Relaxed structures: HfTa2NbC4

Shear strain was applied to HfTa2NbC4 between [010] and [001]. The strain is the decrease of the right angle between them, in hundredths of a radian. Indices refer to the conventional cell of the ordered crystal (P2/m). On the hexagonal axes of the simpler crystal in which Nb and Hf aren't told apart, [001] is of the type <10-10> and [010] is of the type <11-20>. Only the atoms relaxed in the strained cells.

HfTa2NbC4 (P2/m), relaxed in r2SCAN (VASP):
{"group": "P2/m", "cell": {"a": 5.519, "b": 3.187, "c": 5.52, "beta": 109.34}, "sites": [["C", "2m", 0.246, 0, 0.7431], ["C", "2n", 0.25, 0.5, 0.2555], ["Hf", "1e", 0.5, 0.5, 0], ["Nb", "1a", 0, 0, 0], ["Ta", "1f", 0, 0.5, 0.5], ["Ta", "1g", 0.5, 0, 0.5]]}
